Relaxed structures: SnTaMoS6

In SnTaMoS6, every Ta atom was replaced by Nb, W or Re. Each began in the structure of SnTaMoS6, and the atoms and the lattice relaxed within its symmetry.

SnNbMoS6 (P3m1), unstable to distortion according to a learned potential, relaxed in rev-vdW-DF2 (VASP):
{"group": "P3m1", "cell": {"a": 3.432, "c": 17.424}, "sites": [["Mo", "1a", 0, 0, 0.3363], ["Nb", "1a", 0, 0, 0.6621], ["S", "1b", "1/3", "2/3", 0.0918], ["S", "1b", "1/3", "2/3", 0.42], ["S", "1b", "1/3", "2/3", 0.7489], ["S", "1c", "2/3", "1/3", 0.2528], ["S", "1c", "2/3", "1/3", 0.5751], ["S", "1c", "2/3", "1/3", 0.9114], ["Sn", "1a", 0, 0, 0.0016]]}

SnWMoS6 (P3m1), unstable to distortion according to a learned potential, relaxed in rev-vdW-DF2 (VASP):
{"group": "P3m1", "cell": {"a": 3.395, "c": 17.442}, "sites": [["Mo", "1a", 0, 0, 0.3379], ["S", "1b", "1/3", "2/3", 0.0918], ["S", "1b", "1/3", "2/3", 0.4225], ["S", "1b", "1/3", "2/3", 0.7456], ["S", "1c", "2/3", "1/3", 0.2535], ["S", "1c", "2/3", "1/3", 0.5766], ["S", "1c", "2/3", "1/3", 0.9101], ["Sn", "1a", 0, 0, 0.001], ["W", "1a", 0, 0, 0.6611]]}

SnReMoS6 (P3m1), spin-polarized, unstable to distortion according to a learned potential, relaxed in rev-vdW-DF2 (VASP):
{"group": "P3m1", "cell": {"a": 3.426, "c": 17.079}, "sites": [["Mo", "1a", 0, 0, 0.3405], ["Re", "1a", 0, 0, 0.6606], ["S", "1b", "1/3", "2/3", 0.0911], ["S", "1b", "1/3", "2/3", 0.426], ["S", "1b", "1/3", "2/3", 0.7421], ["S", "1c", "2/3", "1/3", 0.2552], ["S", "1c", "2/3", "1/3", 0.5787], ["S", "1c", "2/3", "1/3", 0.9068], ["Sn", "1a", 0, 0, 0.999]]}
